Relaxed structures: Ge2Si3

In Ge2Si3, one Si atom in 18 (site 4 of 6) was replaced by Al or P. All runs used one cell of 30 atoms, in which the atoms and the lattice relaxed.

Ge2Si3 (Cm), relaxed in PBEsol (GPAW):
{"group": "Cm", "cell": {"a": 12.969, "b": 3.914, "c": 9.579, "beta": 119.47}, "sites": [["Ge", "2a", 0.1015, 0.5, 0.6498], ["Ge", "2a", 0.105, 0.5, 0.9079], ["Ge", "2a", 0.3981, 0, 0.8491], ["Ge", "2a", 0.4956, 0.5, 0.4932], ["Si", "2a", 0.1988, 0, 0.3014], ["Si", "2a", 0.2052, 0, 0.0595], ["Si", "2a", 0.2955, 0.5, 0.4469], ["Si", "2a", 0.3005, 0.5, 0.6956], ["Si", "2a", 0.4004, 0, 0.1023], ["Si", "2a", 0.4995, 0.5, 0.2444]]}

Al substituting for Si (site 4 of 6) in Ge2Si3 (Cm), 1 in 18, relaxed in PBEsol (GPAW):
30
Lattice="-6.5154 -5.8639 -0.0153 -6.5154 5.8639 -0.0153 4.7187 0 -8.3641" pbc="T T T"
Si 0.599 -1.959 -7.887
Al -5.904 0 -7.874
Si 0.599 1.959 -7.887
Si -3.582 -3.908 -7.522
Si -3.508 0 -7.525
Si -3.582 3.908 -7.522
Si -2.92 -1.954 -6.345
Si 3.537 0 -6.297
Si -2.92 1.954 -6.345
Si -0.613 -1.975 -5.847
Si -7.198 0 -5.808
Si -0.613 1.975 -5.847
Si -6.568 -1.944 -4.624
Si -0.074 0 -4.636
Si -6.568 1.944 -4.624
Ge -4.176 -1.937 -4.281
Ge -4.176 1.937 -4.281
Ge 2.295 0 -4.236
Ge -3.556 -3.896 -2.956
Ge -3.556 3.896 -2.956
Ge -3.515 0 -2.94
Si -7.705 -1.953 -2.56
Si -7.705 1.953 -2.56
Si -1.156 0 -2.543
Ge -7.135 -3.895 -1.278
Ge -7.102 0 -1.287
Ge -7.135 3.895 -1.278
Ge -4.736 -3.887 -0.812
Ge -4.699 0 -0.792
Ge -4.736 3.887 -0.812

P substituting for Si (site 4 of 6) in Ge2Si3 (Cm), 1 in 18, relaxed in PBEsol (GPAW):
30
Lattice="-6.4562 -5.8821 -0.0067 -6.4562 5.8821 -0.0067 4.6868 0 -8.2969" pbc="T T T"
Si 0.605 -1.951 -7.786
P -5.858 0 -7.817
Si 0.605 1.951 -7.786
Si -3.532 -3.92 -7.452
Si -3.532 3.92 -7.452
Si -3.562 0 -7.444
Si -2.948 -1.965 -6.273
Si 3.553 0 -6.301
Si -2.948 1.965 -6.273
Si -0.632 -1.942 -5.797
Si -7.048 0 -5.818
Si -0.632 1.942 -5.797
Si -6.499 -1.973 -4.628
Si -0.036 0 -4.596
Si -6.499 1.973 -4.628
Ge -4.143 -1.972 -4.191
Ge 2.345 0 -4.214
Ge -4.143 1.972 -4.191
Ge -3.48 -3.936 -2.906
Ge -3.519 0 -2.909
Ge -3.48 3.936 -2.906
Si -7.581 -1.958 -2.544
Si -1.156 0 -2.537
Si -7.581 1.958 -2.544
Ge -7.074 -3.934 -1.266
Ge -7.087 0 -1.263
Ge -7.074 3.934 -1.266
Ge -4.669 -3.9 -0.761
Ge -4.685 0 -0.757
Ge -4.669 3.9 -0.761
